Cubic Al4P3N from first principles

This crystal was modelled from BN (F-43m) by replacing B by Al, then replacing 75% of the N by P in an ordered pattern.

Method
The geometry is from PBEsol (Quantum ESPRESSO, 40 Ry cutoff) under symmetry constraints. Single-point runs followed with PBE (ABINIT).

Computing times, on virtual CPUs of a shared server
Method | k-points | One run
PBEsol (Quantum ESPRESSO) | 8×8×8 | 98 s on 1 CPU
PBE (ABINIT) | 8×8×8 | not given
One run is the wall time to compute the 8-atom cell from scratch, at fixed geometry with those k-points, plus any analysis of its bands, orbitals and charges, which differs between methods.

The formation energy's elemental references include orthorhombic P. The hardness isn't simulated, but is estimated as 0.151 times the shear modulus, by Teter's empirical rule. In tests on known covalent crystals, that was typically within 20% of the measured hardness, and at times 50% off. It leaves out the hardening of real samples by alloying, dopants and other defects.

Structure
The crystal is cubic (P-43m). Its primitive cell in fractional coordinates:
a, b, c = 5.178, 5.178, 5.178 Å; α, β, γ = 90°, 90°, 90°
Al 0.9721 0.9721 0.0279
Al 0.9721 0.5279 0.4721
Al 0.5279 0.9721 0.4721
Al 0.5279 0.5279 0.0279
P 0.25 0.25 0.25
P 0.25 0.75 0.75
P 0.75 0.25 0.75
N 0.75 0.75 0.25

Al has 1 N at 1.99 and 3 P at 2.34 Å.

Properties
Band gap (eV): PBEsol gives 0.44, PBE gives 0.53
Formation energy (eV/atom): PBEsol gives −0.636
Volume per atom (Å³): PBEsol gives 17.35
Bulk modulus (GPa): PBEsol gives 104
Vickers hardness estimate (GPa): PBEsol gives 8.3
Harmonic-mean electron mass (m_e): PBEsol gives 0.216
Harmonic-mean hole mass (m_e): PBEsol gives 0.40
Shear modulus (GPa): PBEsol gives 55

In PBEsol the gap is indirect; the valence edge is mainly P p; the conduction edge is mainly Al p, N s and Al s.

Stability
At 0 K, PBEsol finds no imaginary vibration at the zone centre. Its PBEsol energy of mixing from AlN and AlP in the F-43m structure is +169 meV/atom.